Relaxed structures: MgZr4In5

In MgZr4In5, every Mg atom was replaced by Al or Zn. Each began in the structure of MgZr4In5, and the atoms and the lattice relaxed within its symmetry.

MgZr4In5 (P4/mmm), relaxed in PBEsol:
{"group": "P4/mmm", "cell": {"a": 3.123, "c": 21.954}, "sites": [["In", "1d", 0.5, 0.5, 0.5], ["In", "2h", 0.5, 0.5, 0.1016], ["In", "2h", 0.5, 0.5, 0.301], ["Mg", "1a", 0, 0, 0], ["Zr", "2g", 0, 0, 0.2023], ["Zr", "2g", 0, 0, 0.3994]]}

AlZr4In5 (P4/mmm), unstable to distortion according to a learned potential, relaxed in PBEsol:
{"group": "P4/mmm", "cell": {"a": 3.097, "c": 22.178}, "sites": [["Al", "1a", 0, 0, 0], ["In", "1d", 0.5, 0.5, 0.5], ["In", "2h", 0.5, 0.5, 0.1018], ["In", "2h", 0.5, 0.5, 0.3013], ["Zr", "2g", 0, 0, 0.203], ["Zr", "2g", 0, 0, 0.3993]]}

ZnZr4In5 (P4/mmm), unstable to distortion according to a learned potential, relaxed in PBEsol:
{"group": "P4/mmm", "cell": {"a": 3.18, "c": 20.647}, "sites": [["In", "1d", 0.5, 0.5, 0.5], ["In", "2h", 0.5, 0.5, 0.0884], ["In", "2h", 0.5, 0.5, 0.2933], ["Zn", "1a", 0, 0, 0], ["Zr", "2g", 0, 0, 0.1898], ["Zr", "2g", 0, 0, 0.3962]]}

ZnZr4In5 (P4/mmm), held on the lattice of MgZr4In5, relaxed in r2SCAN:
{"group": "P4/mmm", "cell": {"a": 3.153, "c": 22.161}, "sites": [["In", "1d", 0.5, 0.5, 0.5], ["In", "2h", 0.5, 0.5, 0.0933], ["In", "2h", 0.5, 0.5, 0.2964], ["Zn", "1a", 0, 0, 0], ["Zr", "2g", 0, 0, 0.195], ["Zr", "2g", 0, 0, 0.3969]]}

ZnZr4In5 (P4/mmm), held on the lattice of MgZr4In5, relaxed in PBEsol:
{"group": "P4/mmm", "cell": {"a": 3.123, "c": 21.948}, "sites": [["In", "1d", 0.5, 0.5, 0.5], ["In", "2h", 0.5, 0.5, 0.0941], ["In", "2h", 0.5, 0.5, 0.297], ["Zn", "1a", 0, 0, 0], ["Zr", "2g", 0, 0, 0.1962], ["Zr", "2g", 0, 0, 0.3972]]}
